Crystal record: PbGeO2 (Cmc21)

PbGeO2 was built from SnGeO2 (Cmc21; itself made from SnO by substitution) by replacing Sn by Mg, then replacing Mg by Pb.

We optimised the atoms and lattice with plane-wave PBEsol in VASP, keeping the symmetry. We then ran the hybrid HSE06@PBE (GPAW) on the result. For comparison we relaxed it with the machine-learned potential MACE-MPA-0.

Computing times, on virtual CPUs of a shared server
Method | k-points | One run
PBEsol (VASP) | 8×8×3 | not given
SCAN (GPAW) | 8×8×3 | 7.5 min on 6 CPUs
HSE06@PBE (GPAW) | 4×4×2 | 4.1 min on 2 CPUs
MACE-MPA-0 | n/a | under 1 s on 1 CPU
One run is the wall time to compute the 8-atom cell from scratch, at fixed geometry with those k-points, plus any analysis of its bands, orbitals and charges, which differs between methods.

A machine-learned potential finds that this structure, once disturbed, distorts and gains at least 126 meV per atom. Spin-orbit coupling is left out of the properties listed below, though the crystal holds Pb. In PBEsol, the conduction edge lies off the points of symmetry and was only roughly located, which at times puts the electron mass 10% or more off.

The crystal is orthorhombic (Cmc21). Its primitive cell in JSON:
{"lattice_angstrom": [[2.4919, 2.3927, 0.0], [-2.4919, 2.3927, 0.0], [0.0, 0.0, 10.6836]], "species": ["O", "O", "O", "O", "Ge", "Ge", "Pb", "Pb"], "fractional": [[0.6464, 0.3536, 0.9676], [0.3536, 0.6464, 0.4676], [0.0967, 0.9033, 0.8237], [0.9033, 0.0967, 0.3237], [0.0174, 0.9826, 0.9958], [0.9826, 0.0174, 0.4958], [0.5582, 0.4418, 0.7544], [0.4418, 0.5582, 0.2544]]}

Band gap (eV): PBEsol gives 1.45, HSE06@PBE gives 2.31
Formation energy (eV/atom): PBEsol gives −1.132, MACE-MPA-0 gives −1.203
Volume per atom (Å³): PBEsol gives 15.93, MACE-MPA-0 gives 17.59
Harmonic-mean electron mass (m_e): PBEsol gives 0.307

In PBEsol the gap is indirect.

At 0 K, PBEsol finds it unstable, with imaginary vibration at the zone centre (down to 75i cm⁻¹).